Relaxed structures: ZnAlNO

In ZnAlNO, every N atom was replaced by P or As. Each began in the structure of ZnAlNO, and the atoms and the lattice relaxed within its symmetry.

ZnAlNO (Pca21), relaxed in r2SCAN+D3(BJ):
{"group": "Pca2_1", "cell": {"a": 5.46, "b": 6.29, "c": 5.08}, "sites": [["Al", "4a", 0.0863, 0.6174, 0.001], ["N", "4a", 0.0964, 0.6101, 0.3681], ["O", "4a", 0.0666, 0.1385, 0.4022], ["Zn", "4a", 0.0761, 0.1396, 0.0007]]}

ZnAlPO (Pca21), relaxed in PBEsol:
{"group": "Pca2_1", "cell": {"a": 6.059, "b": 6.988, "c": 5.809}, "sites": [["Al", "4a", 0.0496, 0.6617, 0.9683], ["O", "4a", 0.0824, 0.1127, 0.3961], ["P", "4a", 0.0778, 0.6448, 0.3679], ["Zn", "4a", 0.1045, 0.1058, 0.0397]]}

ZnAlAsO (Pca21), relaxed in PBEsol:
{"group": "Pca2_1", "cell": {"a": 6.146, "b": 7.15, "c": 5.918}, "sites": [["Al", "4a", 0.042, 0.6698, 0.9617], ["As", "4a", 0.0749, 0.6475, 0.3678], ["O", "4a", 0.0845, 0.1072, 0.3966], ["Zn", "4a", 0.1093, 0.0987, 0.0459]]}

ZnAlAsO (Pca21), relaxed in r2SCAN+D3(BJ):
{"group": "Pca2_1", "cell": {"a": 6.148, "b": 7.095, "c": 5.935}, "sites": [["Al", "4a", 0.0451, 0.668, 0.9643], ["As", "4a", 0.0752, 0.6479, 0.3667], ["O", "4a", 0.0825, 0.1106, 0.396], ["Zn", "4a", 0.1104, 0.0988, 0.045]]}
